Relaxed structures: Cu2ZnGeSe4

In Cu2ZnGeSe4, one Cu atom in 8 was replaced by Fe or Pt. All runs used one cell of 32 atoms, in which the atoms and the lattice relaxed.

Fe substituting for Cu in Cu2ZnGeSe4 (I-42m), 1 in 8, spin-polarized, relaxed in r2SCAN:
{"group": "I-4", "cell": {"a": 7.917, "c": 22.439}, "sites": [["Cu", "2b", 0, 0, 0.5], ["Cu", "2c", 0, 0.5, 0.25], ["Cu", "2d", 0, 0.5, 0.75], ["Cu", "4e", 0, 0, 0.2498], ["Cu", "4f", 0, 0.5, 0.5014], ["Fe", "2a", 0, 0, 0], ["Ge", "8g", 0.2487, 0.2495, 0.6259], ["Se", "8g", 0.0018, 0.2527, 0.0609], ["Se", "8g", 0.003, 0.7502, 0.3099], ["Se", "8g", 0.0034, 0.7498, 0.8101], ["Se", "8g", 0.0044, 0.249, 0.5605], ["Zn", "8g", 0.2463, 0.7499, 0.6258]]}

Fe substituting for Cu in Cu2ZnGeSe4 (I-42m), 1 in 8, spin-polarized, relaxed in PBEsol:
{"group": "I-4", "cell": {"a": 7.884, "c": 22.178}, "sites": [["Cu", "2b", 0, 0, 0.5], ["Cu", "2c", 0, 0.5, 0.25], ["Cu", "2d", 0, 0.5, 0.75], ["Cu", "4e", 0, 0, 0.2501], ["Cu", "4f", 0, 0.5, 0.5013], ["Fe", "2a", 0, 0, 0], ["Ge", "8g", 0.2495, 0.7504, 0.3744], ["Se", "8g", 0.0004, 0.7497, 0.059], ["Se", "8g", 0.0008, 0.7498, 0.3093], ["Se", "8g", 0.0021, 0.7501, 0.8091], ["Se", "8g", 0.0029, 0.249, 0.5596], ["Zn", "8g", 0.2466, 0.749, 0.6256]]}

Fe substituting for Cu in Cu2ZnGeSe4 (I-42m), 1 in 8, spin-polarized, relaxed in r2SCAN+rVV10:
{"group": "I-4", "cell": {"a": 7.88, "c": 22.327}, "sites": [["Cu", "2b", 0, 0, 0.5], ["Cu", "2c", 0, 0.5, 0.25], ["Cu", "2d", 0, 0.5, 0.75], ["Cu", "4e", 0, 0, 0.2497], ["Cu", "4f", 0, 0.5, 0.5013], ["Fe", "2a", 0, 0, 0], ["Ge", "8g", 0.2489, 0.2493, 0.6259], ["Se", "8g", 0.0015, 0.2528, 0.0608], ["Se", "8g", 0.0027, 0.7503, 0.3098], ["Se", "8g", 0.0033, 0.7498, 0.8101], ["Se", "8g", 0.0043, 0.249, 0.5604], ["Zn", "8g", 0.2464, 0.7499, 0.6258]]}

Pt substituting for Cu in Cu2ZnGeSe4 (I-42m), 1 in 8, relaxed in r2SCAN:
{"group": "I-4", "cell": {"a": 7.887, "c": 22.616}, "sites": [["Cu", "2b", 0, 0, 0.5], ["Cu", "2c", 0, 0.5, 0.25], ["Cu", "2d", 0, 0.5, 0.75], ["Cu", "4e", 0, 0, 0.2478], ["Cu", "4f", 0, 0.5, 0.0001], ["Ge", "8g", 0.2462, 0.7497, 0.3739], ["Pt", "2a", 0, 0, 0], ["Se", "8g", 0.001, 0.2553, 0.062], ["Se", "8g", 0.0023, 0.7527, 0.3088], ["Se", "8g", 0.0055, 0.7487, 0.8111], ["Se", "8g", 0.0065, 0.2493, 0.5606], ["Zn", "8g", 0.2451, 0.7505, 0.626]]}

Pt substituting for Cu in Cu2ZnGeSe4 (I-42m), 1 in 8, relaxed in PBEsol:
{"group": "I-4", "cell": {"a": 7.858, "c": 22.404}, "sites": [["Cu", "2b", 0, 0, 0.5], ["Cu", "2c", 0, 0.5, 0.25], ["Cu", "2d", 0, 0.5, 0.75], ["Cu", "4e", 0, 0, 0.2476], ["Cu", "4f", 0, 0.5, 0.5004], ["Ge", "8g", 0.2461, 0.7495, 0.3737], ["Pt", "2a", 0, 0, 0], ["Se", "8g", 0.0005, 0.7528, 0.3077], ["Se", "8g", 0.0015, 0.7442, 0.0613], ["Se", "8g", 0.0033, 0.7486, 0.8102], ["Se", "8g", 0.0051, 0.249, 0.5596], ["Zn", "8g", 0.2443, 0.751, 0.6261]]}

Pt substituting for Cu in Cu2ZnGeSe4 (I-42m), 1 in 8, relaxed in r2SCAN+rVV10:
{"group": "I-4", "cell": {"a": 7.848, "c": 22.509}, "sites": [["Cu", "2b", 0, 0, 0.5], ["Cu", "2c", 0, 0.5, 0.25], ["Cu", "2d", 0, 0.5, 0.75], ["Cu", "4e", 0, 0, 0.2475], ["Cu", "4f", 0, 0.5, 0.5], ["Ge", "8g", 0.2459, 0.7496, 0.3739], ["Pt", "2a", 0, 0, 0], ["Se", "8g", 0.0006, 0.2558, 0.0621], ["Se", "8g", 0.002, 0.7529, 0.3086], ["Se", "8g", 0.0053, 0.7485, 0.8111], ["Se", "8g", 0.0064, 0.2492, 0.5605], ["Zn", "8g", 0.245, 0.7507, 0.626]]}
